Relaxed structures: Rh3Ni2CuAl6

Films of Rh3Ni2CuAl6 with (001) faces were cut to different thicknesses. Each has the bulk's composition, and bare surfaces. Indices refer to the conventional cell of the ordered crystal (C2/m). On the tetragonal axes of the simpler crystal in which Ni and Cu aren't told apart, (001) is of the type {111}. The in-plane lattice was held at the bulk's, and all atoms relaxed.

Rh3Ni2CuAl6 (C2/m), relaxed in PBEsol:
{"group": "C2/m", "cell": {"a": 8.311, "b": 5.911, "c": 6.609, "beta": 109.78}, "sites": [["Al", "4e", 0.25, 0.25, 0], ["Al", "8j", 0.0831, 0.2544, 0.3383], ["Cu", "2a", 0, 0, 0], ["Ni", "4i", 0.1694, 0.5, 0.6725], ["Rh", "2b", 0, 0.5, 0], ["Rh", "4i", 0.1672, 0, 0.6656]]}

Rh3Ni2CuAl6 (C2/m), relaxed in r2SCAN+rVV10:
{"group": "C2/m", "cell": {"a": 8.304, "b": 5.906, "c": 6.598, "beta": 109.64}, "sites": [["Al", "4e", 0.25, 0.25, 0], ["Al", "8j", 0.0833, 0.2542, 0.3381], ["Cu", "2a", 0, 0, 0], ["Ni", "4i", 0.1687, 0.5, 0.6718], ["Rh", "2b", 0, 0.5, 0], ["Rh", "4i", 0.1672, 0, 0.6656]]}

The (001) surface of Rh3Ni2CuAl6 (C2/m), 6.2 Å film, relaxed in r2SCAN:
12
Lattice="5.1063 0.0003 0 -1.6748 4.8239 0 0 0 17.2077" pbc="T T F"
Al 2.377 0.126 6.398
Al 4.093 2.538 6.398
Rh 4.92 0.133 6.634
Ni 1.558 2.525 6.665
Al 0.729 1.298 8.604
Cu 3.282 1.298 8.604
Rh -0.109 3.71 8.604
Al 2.445 3.71 8.604
Ni 5.007 0.071 10.543
Rh 1.644 2.463 10.574
Al 2.472 0.058 10.809
Al 4.187 2.47 10.809

The (001) surface of Rh3Ni2CuAl6 (C2/m), 6.2 Å film, relaxed in PBEsol:
12
Lattice="5.0994 -0.0001 0 -1.6729 4.8172 0 0 0 17.2077" pbc="T T F"
Al 2.373 0.124 6.394
Al 4.088 2.535 6.394
Rh 4.913 0.132 6.64
Ni 1.554 2.522 6.668
Al 0.728 1.296 8.604
Cu 3.277 1.296 8.604
Rh -0.109 3.705 8.604
Al 2.441 3.704 8.604
Ni 5.001 0.07 10.54
Rh 1.642 2.459 10.567
Al 2.467 0.057 10.814
Al 4.182 2.468 10.814

The (001) surface of Rh3Ni2CuAl6 (C2/m), 6.2 Å film, relaxed in r2SCAN+rVV10:
12
Lattice="5.0948 -0.0002 0 -1.6715 4.8128 0 0 0 17.2077" pbc="T T F"
Al 2.371 0.125 6.395
Al 4.083 2.532 6.395
Rh 4.909 0.132 6.637
Ni 1.553 2.519 6.668
Al 0.727 1.295 8.604
Cu 3.275 1.295 8.604
Rh -0.109 3.701 8.604
Al 2.439 3.701 8.604
Ni 4.996 0.07 10.54
Rh 1.64 2.457 10.57
Al 2.466 0.057 10.813
Al 4.178 2.464 10.813

The (001) surface of Rh3Ni2CuAl6 (C2/m), 12.4 Å film, relaxed in r2SCAN:
24
Lattice="5.1063 0.0003 0 -1.6748 4.8239 0 0 0 23.4266" pbc="T T F"
Al 2.337 0.186 6.417
Al 4.023 2.555 6.417
Rh 4.89 0.154 6.613
Ni 1.484 2.577 6.685
Al 0.626 1.342 8.588
Cu 3.173 1.376 8.617
Al 2.369 3.792 8.588
Rh -0.178 3.759 8.667
Al 2.337 0.121 10.71
Ni 4.903 0.145 10.659
Rh 1.528 2.546 10.682
Al 4.084 2.577 10.71
Al 0.655 1.317 12.717
Rh 3.212 1.348 12.744
Al 2.402 3.773 12.717
Ni -0.163 3.749 12.767
Al 2.371 0.101 14.838
Rh 4.918 0.135 14.76
Cu 1.567 2.518 14.81
Al 4.114 2.551 14.838
Ni 3.255 1.317 16.742
Rh -0.15 3.739 16.813
Al 0.717 1.338 17.009
Al 2.402 3.708 17.009

The (001) surface of Rh3Ni2CuAl6 (C2/m), 12.4 Å film, relaxed in PBEsol:
24
Lattice="5.0994 -0.0001 0 -1.6729 4.8172 0 0 0 23.4266" pbc="T T F"
Al 2.333 0.179 6.413
Al 4.023 2.555 6.413
Rh 4.883 0.154 6.625
Ni 1.485 2.571 6.691
Al 0.627 1.341 8.595
Cu 3.17 1.372 8.613
Al 2.366 3.785 8.595
Rh -0.177 3.753 8.671
Al 2.336 0.121 10.71
Ni 4.897 0.144 10.66
Rh 1.527 2.541 10.682
Al 4.079 2.571 10.71
Al 0.654 1.317 12.717
Rh 3.206 1.347 12.745
Al 2.397 3.767 12.717
Ni -0.164 3.744 12.767
Al 2.367 0.103 14.832
Rh 4.91 0.135 14.756
Cu 1.563 2.515 14.813
Al 4.106 2.547 14.832
Ni 3.248 1.317 16.736
Rh -0.15 3.734 16.802
Al 0.71 1.333 17.014
Al 2.4 3.709 17.014

The (001) surface of Rh3Ni2CuAl6 (C2/m), 12.4 Å film, relaxed in r2SCAN+rVV10:
24
Lattice="5.0948 -0.0002 0 -1.6715 4.8128 0 0 0 23.4266" pbc="T T F"
Al 2.33 0.185 6.418
Al 4.012 2.551 6.418
Rh 4.877 0.155 6.624
Ni 1.479 2.572 6.695
Al 0.624 1.339 8.596
Cu 3.164 1.373 8.619
Al 2.363 3.784 8.596
Rh -0.179 3.751 8.671
Al 2.333 0.121 10.71
Ni 4.892 0.144 10.663
Rh 1.524 2.54 10.684
Al 4.074 2.569 10.71
Al 0.654 1.315 12.716
Rh 3.205 1.344 12.743
Al 2.396 3.763 12.716
Ni -0.163 3.74 12.764
Al 2.366 0.1 14.831
Rh 4.907 0.133 14.756
Cu 1.564 2.511 14.807
Al 4.105 2.545 14.831
Ni 3.25 1.312 16.732
Rh -0.148 3.729 16.803
Al 0.716 1.333 17.009
Al 2.399 3.699 17.009

The (001) surface of Rh3Ni2CuAl6 (C2/m), 18.7 Å film, relaxed in r2SCAN:
36
Lattice="5.1063 0.0003 0 -1.6748 4.8239 0 0 0 29.6455" pbc="T T F"
Al 2.345 0.183 6.407
Al 4.028 2.549 6.407
Rh 4.897 0.149 6.61
Ni 1.492 2.571 6.677
Al 0.641 1.329 8.584
Cu 3.19 1.363 8.612
Al 2.387 3.783 8.584
Rh -0.161 3.747 8.653
Al 2.35 0.104 10.706
Ni 4.925 0.129 10.656
Rh 1.55 2.53 10.661
Al 4.104 2.57 10.706
Al 0.654 1.327 12.717
Rh 3.22 1.342 12.725
Al 2.393 3.771 12.717
Ni -0.169 3.753 12.779
Al 2.295 0.184 14.823
Rh 4.848 0.184 14.823
Cu 1.458 2.596 14.823
Al 4.011 2.596 14.823
Al 0.523 1.42 16.929
Ni 3.085 1.438 16.866
Rh -0.304 3.849 16.921
Al 2.262 3.865 16.929
Al 2.241 0.263 18.94
Al 3.918 2.621 18.94
Ni 4.772 0.239 18.989
Rh 1.366 2.661 18.984
Rh 3.077 1.444 20.992
Cu -0.275 3.828 21.033
Al 0.529 1.408 21.061
Al 2.275 3.863 21.061
Rh 4.8 0.218 23.036
Ni 1.423 2.62 22.968
Al 2.245 0.184 23.239
Al 3.994 2.643 23.239

The (001) surface of Rh3Ni2CuAl6 (C2/m), 18.7 Å film, relaxed in PBEsol:
36
Lattice="5.0994 -0.0001 0 -1.6729 4.8172 0 0 0 29.6455" pbc="T T F"
Al 2.336 0.18 6.405
Al 4.023 2.551 6.405
Rh 4.886 0.152 6.624
Ni 1.489 2.568 6.688
Al 0.638 1.329 8.594
Cu 3.183 1.363 8.611
Al 2.38 3.778 8.594
Rh -0.164 3.744 8.661
Al 2.347 0.104 10.71
Ni 4.918 0.129 10.661
Rh 1.548 2.526 10.664
Al 4.098 2.565 10.71
Al 0.654 1.324 12.72
Rh 3.215 1.34 12.727
Al 2.39 3.765 12.72
Ni -0.165 3.745 12.785
Al 2.292 0.183 14.823
Rh 4.842 0.183 14.823
Cu 1.456 2.592 14.823
Al 4.005 2.592 14.823
Al 0.521 1.418 16.926
Ni 3.077 1.439 16.86
Rh -0.304 3.844 16.918
Al 2.257 3.86 16.926
Al 2.237 0.262 18.936
Al 3.912 2.618 18.936
Ni 4.766 0.237 18.984
Rh 1.363 2.658 18.981
Rh 3.075 1.44 20.984
Cu -0.272 3.821 21.035
Al 0.531 1.405 21.051
Al 2.273 3.854 21.051
Rh 4.798 0.215 23.021
Ni 1.423 2.615 22.958
Al 2.248 0.187 23.24
Al 3.987 2.633 23.24

The (001) surface of Rh3Ni2CuAl6 (C2/m), 18.7 Å film, relaxed in r2SCAN+rVV10:
36
Lattice="5.0948 -0.0002 0 -1.6715 4.8128 0 0 0 29.6455" pbc="T T F"
Al 2.336 0.184 6.414
Al 4.016 2.545 6.414
Rh 4.883 0.151 6.626
Ni 1.486 2.567 6.694
Al 0.637 1.327 8.598
Cu 3.181 1.361 8.621
Al 2.379 3.775 8.598
Rh -0.163 3.74 8.664
Al 2.344 0.105 10.713
Ni 4.913 0.129 10.666
Rh 1.545 2.525 10.669
Al 4.093 2.564 10.713
Al 0.652 1.325 12.722
Rh 3.212 1.339 12.729
Al 2.386 3.762 12.722
Ni -0.17 3.745 12.782
Al 2.29 0.183 14.823
Rh 4.837 0.183 14.823
Cu 1.454 2.589 14.823
Al 4.002 2.589 14.823
Al 0.523 1.417 16.923
Ni 3.078 1.434 16.863
Rh -0.303 3.84 16.916
Al 2.256 3.854 16.923
Al 2.236 0.261 18.933
Al 3.91 2.615 18.933
Ni 4.761 0.237 18.979
Rh 1.364 2.654 18.976
Al 0.529 1.404 21.047
Rh 3.071 1.439 20.981
Cu -0.272 3.818 21.024
Al 2.271 3.852 21.047
Rh 4.792 0.215 23.019
Ni 1.422 2.612 22.952
Al 2.243 0.183 23.232
Al 3.987 2.633 23.232
